Relaxed structures: Ba3Mg2Zn

In Ba3Mg2Zn, every Mg atom was replaced by Li, Al or In. Each began in the structure of Ba3Mg2Zn, and the atoms and the lattice relaxed within its symmetry.

Ba3Mg2Zn (P4/mmm), relaxed in PBEsol (our DFT code):
{"group": "P4/mmm", "cell": {"a": 4.151, "c": 12.723}, "sites": [["Ba", "1a", 0, 0, 0], ["Ba", "2g", 0, 0, 0.3509], ["Mg", "2h", 0.5, 0.5, 0.1733], ["Zn", "1d", 0.5, 0.5, 0.5]]}

Ba3Mg2Zn (P4/mmm), relaxed in r2SCAN+D4 (our DFT code):
{"group": "P4/mmm", "cell": {"a": 4.235, "c": 12.935}, "sites": [["Ba", "1a", 0, 0, 0], ["Ba", "2g", 0, 0, 0.3505], ["Mg", "2h", 0.5, 0.5, 0.173], ["Zn", "1d", 0.5, 0.5, 0.5]]}

Ba3Mg2Zn (P4/mmm), relaxed in HSE06 (our DFT code):
{"group": "P4/mmm", "cell": {"a": 4.245, "c": 13.181}, "sites": [["Ba", "1a", 0, 0, 0], ["Ba", "2g", 0, 0, 0.3486], ["Mg", "2h", 0.5, 0.5, 0.1716], ["Zn", "1d", 0.5, 0.5, 0.5]]}

Ba3Mg2Zn (P4/mmm), relaxed in HISS+SOC (our DFT code):
{"group": "P4/mmm", "cell": {"a": 4.244, "c": 13.239}, "sites": [["Ba", "1a", 0, 0, 0], ["Ba", "2g", 0, 0, 0.349], ["Mg", "2h", 0.5, 0.5, 0.1717], ["Zn", "1d", 0.5, 0.5, 0.5]]}

Ba3Mg2Zn (P4/mmm), relaxed in AM05 (SIESTA):
{"group": "P4/mmm", "cell": {"a": 4.136, "c": 12.447}, "sites": [["Ba", "1a", 0, 0, 0], ["Ba", "2g", 0, 0, 0.3505], ["Mg", "2h", 0.5, 0.5, 0.1763], ["Zn", "1d", 0.5, 0.5, 0.5]]}

Ba3Li2Zn (P4/mmm), relaxed in PBEsol (our DFT code):
{"group": "P4/mmm", "cell": {"a": 4.136, "c": 13.043}, "sites": [["Ba", "1a", 0, 0, 0], ["Ba", "2g", 0, 0, 0.3579], ["Li", "2h", 0.5, 0.5, 0.1785], ["Zn", "1d", 0.5, 0.5, 0.5]]}

Ba3Li2Zn (P4/mmm), relaxed in r2SCAN+D4 (our DFT code):
{"group": "P4/mmm", "cell": {"a": 4.23, "c": 13.334}, "sites": [["Ba", "1a", 0, 0, 0], ["Ba", "2g", 0, 0, 0.3581], ["Li", "2h", 0.5, 0.5, 0.1778], ["Zn", "1d", 0.5, 0.5, 0.5]]}

Ba3Li2Zn (P4/mmm), relaxed in HSE06 (our DFT code):
{"group": "P4/mmm", "cell": {"a": 4.261, "c": 13.499}, "sites": [["Ba", "1a", 0, 0, 0], ["Ba", "2g", 0, 0, 0.3557], ["Li", "2h", 0.5, 0.5, 0.178], ["Zn", "1d", 0.5, 0.5, 0.5]]}

Ba3Li2Zn (P4/mmm), relaxed in HISS+SOC (our DFT code):
{"group": "P4/mmm", "cell": {"a": 4.27, "c": 13.56}, "sites": [["Ba", "1a", 0, 0, 0], ["Ba", "2g", 0, 0, 0.3563], ["Li", "2h", 0.5, 0.5, 0.1786], ["Zn", "1d", 0.5, 0.5, 0.5]]}

Ba3Li2Zn (P4/mmm), relaxed in AM05 (SIESTA):
{"group": "P4/mmm", "cell": {"a": 4.113, "c": 12.68}, "sites": [["Ba", "1a", 0, 0, 0], ["Ba", "2g", 0, 0, 0.3561], ["Li", "2h", 0.5, 0.5, 0.1803], ["Zn", "1d", 0.5, 0.5, 0.5]]}

Ba3Al2Zn (P4/mmm), unstable to distortion according to a learned potential, relaxed in PBEsol (our DFT code):
{"group": "P4/mmm", "cell": {"a": 4.041, "c": 12.048}, "sites": [["Al", "2h", 0.5, 0.5, 0.1635], ["Ba", "1a", 0, 0, 0], ["Ba", "2g", 0, 0, 0.3331], ["Zn", "1d", 0.5, 0.5, 0.5]]}

Ba3Al2Zn (P4/mmm), unstable to distortion according to a learned potential, relaxed in r2SCAN+D4 (our DFT code):
{"group": "P4/mmm", "cell": {"a": 4.111, "c": 12.401}, "sites": [["Al", "2h", 0.5, 0.5, 0.1656], ["Ba", "1a", 0, 0, 0], ["Ba", "2g", 0, 0, 0.3339], ["Zn", "1d", 0.5, 0.5, 0.5]]}

Ba3Al2Zn (P4/mmm), unstable to distortion according to a learned potential, relaxed in HSE06 (our DFT code):
{"group": "P4/mmm", "cell": {"a": 4.145, "c": 12.433}, "sites": [["Al", "2h", 0.5, 0.5, 0.1603], ["Ba", "1a", 0, 0, 0], ["Ba", "2g", 0, 0, 0.3278], ["Zn", "1d", 0.5, 0.5, 0.5]]}

Ba3Al2Zn (P4/mmm), unstable to distortion according to a learned potential, relaxed in HISS+SOC (our DFT code):
{"group": "P4/mmm", "cell": {"a": 4.151, "c": 12.408}, "sites": [["Al", "2h", 0.5, 0.5, 0.159], ["Ba", "1a", 0, 0, 0], ["Ba", "2g", 0, 0, 0.3277], ["Zn", "1d", 0.5, 0.5, 0.5]]}

Ba3Al2Zn (P4/mmm), unstable to distortion according to a learned potential, relaxed in AM05 (SIESTA):
{"group": "P4/mmm", "cell": {"a": 4.031, "c": 12.095}, "sites": [["Al", "2h", 0.5, 0.5, 0.1665], ["Ba", "1a", 0, 0, 0], ["Ba", "2g", 0, 0, 0.3332], ["Zn", "1d", 0.5, 0.5, 0.5]]}

Ba3In2Zn (P4/mmm), unstable to distortion according to a learned potential, relaxed in PBEsol (our DFT code) (doubtful: two programs disagree under PBEsol):
{"group": "P4/mmm", "cell": {"a": 4.061, "c": 12.655}, "sites": [["Ba", "1a", 0, 0, 0], ["Ba", "2g", 0, 0, 0.3436], ["In", "2h", 0.5, 0.5, 0.1728], ["Zn", "1d", 0.5, 0.5, 0.5]]}

Ba3In2Zn (P4/mmm), unstable to distortion according to a learned potential, relaxed in r2SCAN+D4 (our DFT code) (doubtful: the k-mesh, or the interpolation on it, may be too coarse):
{"group": "P4/mmm", "cell": {"a": 4.101, "c": 13.082}, "sites": [["Ba", "1a", 0, 0, 0], ["Ba", "2g", 0, 0, 0.3446], ["In", "2h", 0.5, 0.5, 0.1748], ["Zn", "1d", 0.5, 0.5, 0.5]]}

Ba3In2Zn (P4/mmm), unstable to distortion according to a learned potential, relaxed in HSE06 (our DFT code):
{"group": "P4/mmm", "cell": {"a": 4.237, "c": 12.661}, "sites": [["Ba", "1a", 0, 0, 0], ["Ba", "2g", 0, 0, 0.3358], ["In", "2h", 0.5, 0.5, 0.1652], ["Zn", "1d", 0.5, 0.5, 0.5]]}

Ba3In2Zn (P4/mmm), unstable to distortion according to a learned potential, relaxed in HISS+SOC (our DFT code):
{"group": "P4/mmm", "cell": {"a": 4.232, "c": 12.667}, "sites": [["Ba", "1a", 0, 0, 0], ["Ba", "2g", 0, 0, 0.3354], ["In", "2h", 0.5, 0.5, 0.165], ["Zn", "1d", 0.5, 0.5, 0.5]]}

Ba3In2Zn (P4/mmm), unstable to distortion according to a learned potential, relaxed in AM05 (SIESTA):
{"group": "P4/mmm", "cell": {"a": 4.007, "c": 12.958}, "sites": [["Ba", "1a", 0, 0, 0], ["Ba", "2g", 0, 0, 0.3482], ["In", "2h", 0.5, 0.5, 0.1792], ["Zn", "1d", 0.5, 0.5, 0.5]]}

Ba3In2Zn (P4/mmm), held on the lattice of Ba3Mg2Zn, relaxed in r2SCAN (our DFT code):
{"group": "P4/mmm", "cell": {"a": 4.253, "c": 12.964}, "sites": [["Ba", "1a", 0, 0, 0], ["Ba", "2g", 0, 0, 0.3395], ["In", "2h", 0.5, 0.5, 0.1703], ["Zn", "1d", 0.5, 0.5, 0.5]]}

Ba3In2Zn (P4/mmm), held on the lattice of Ba3Mg2Zn, relaxed in PBEsol (our DFT code):
{"group": "P4/mmm", "cell": {"a": 4.151, "c": 12.722}, "sites": [["Ba", "1a", 0, 0, 0], ["Ba", "2g", 0, 0, 0.3407], ["In", "2h", 0.5, 0.5, 0.1706], ["Zn", "1d", 0.5, 0.5, 0.5]]}

Ba3In2Zn (P4/mmm), held on the lattice of Ba3Mg2Zn, relaxed in r2SCAN+D4 (our DFT code):
{"group": "P4/mmm", "cell": {"a": 4.236, "c": 12.933}, "sites": [["Ba", "1a", 0, 0, 0], ["Ba", "2g", 0, 0, 0.34], ["In", "2h", 0.5, 0.5, 0.1707], ["Zn", "1d", 0.5, 0.5, 0.5]]}

Ba3In2Zn (P4/mmm), held on the lattice of Ba3Mg2Zn, relaxed in HSE06 (our DFT code):
{"group": "P4/mmm", "cell": {"a": 4.245, "c": 13.183}, "sites": [["Ba", "1a", 0, 0, 0], ["Ba", "2g", 0, 0, 0.3344], ["In", "2h", 0.5, 0.5, 0.1662], ["Zn", "1d", 0.5, 0.5, 0.5]]}

Ba3In2Zn (P4/mmm), held on the lattice of Ba3Mg2Zn, relaxed in HISS+SOC (our DFT code):
{"group": "P4/mmm", "cell": {"a": 4.243, "c": 13.243}, "sites": [["Ba", "1a", 0, 0, 0], ["Ba", "2g", 0, 0, 0.3339], ["In", "2h", 0.5, 0.5, 0.1662], ["Zn", "1d", 0.5, 0.5, 0.5]]}

Ba3In2Zn (P4/mmm), held on the lattice of Ba3Mg2Zn, relaxed in AM05 (SIESTA):
{"group": "P4/mmm", "cell": {"a": 4.136, "c": 12.444}, "sites": [["Ba", "1a", 0, 0, 0], ["Ba", "2g", 0, 0, 0.3422], ["In", "2h", 0.5, 0.5, 0.1736], ["Zn", "1d", 0.5, 0.5, 0.5]]}
